Crystal record: NbRuCo3Cu3 (P-4m2)

This crystal was built from MoFeCo3Cu3 (P-4m2; itself made from MnNi3 by substitution) by replacing Mo by Nb, then replacing Fe by Ru.

Method
Structure relaxed by PBEsol in the program GPAW. Relaxed separately: the machine-learned potential SevenNet-l3i5.

Computing times, on virtual CPUs of a shared server
Method | k-points | One run
PBEsol (GPAW) | 11×11×5 | 3 min on 8 CPUs
SevenNet-l3i5 | n/a | under 1 s on 1 CPU
One run is the wall time to compute the 8-atom cell from scratch, at fixed geometry with those k-points, plus any analysis of its bands, orbitals and charges, which differs between methods.

The density of states is a broadened average over interpolated bands, and can be 20% or more from the value at the Fermi level itself. The spins were started parallel, and another order may lie lower.

Structure
The crystal is tetragonal (P-4m2). Its primitive cell in JSON:
{"lattice_angstrom": [[0.0, 2.5567, -2.5567], [0.0, 2.5567, 2.5567], [7.3246, 0.0, 0.0]], "species": ["Ru", "Co", "Co", "Co", "Cu", "Cu", "Cu", "Nb"], "fractional": [[0.0, 0.0, 0.0], [0.5, 0.0, 0.2467], [0.5, 0.5, 0.5], [0.0, 0.5, 0.7533], [0.5, 0.5, 0.0], [0.0, 0.5, 0.2463], [0.5, 0.0, 0.7537], [0.0, 0.0, 0.5]]}

Properties
Formation energy (eV/atom): PBEsol gives 0.171, SevenNet-l3i5 gives 0.137
Spin moment per atom (μB): PBEsol gives 0.45
Volume per atom (Å³): PBEsol gives 11.97, SevenNet-l3i5 gives 12.33
Bulk modulus (GPa): SevenNet-l3i5 gives 198
Density of states at E_F (states/eV per atom): PBEsol gives 0.96

It has no band gap in PBEsol, and the states at the Fermi level are mainly Co d and Ru d.

Stability
At 0 K, SevenNet-l3i5 finds it unstable, with imaginary vibration in a supercell of 32 atoms (down to 33i cm⁻¹). In PBEsol it is unstable against its elements.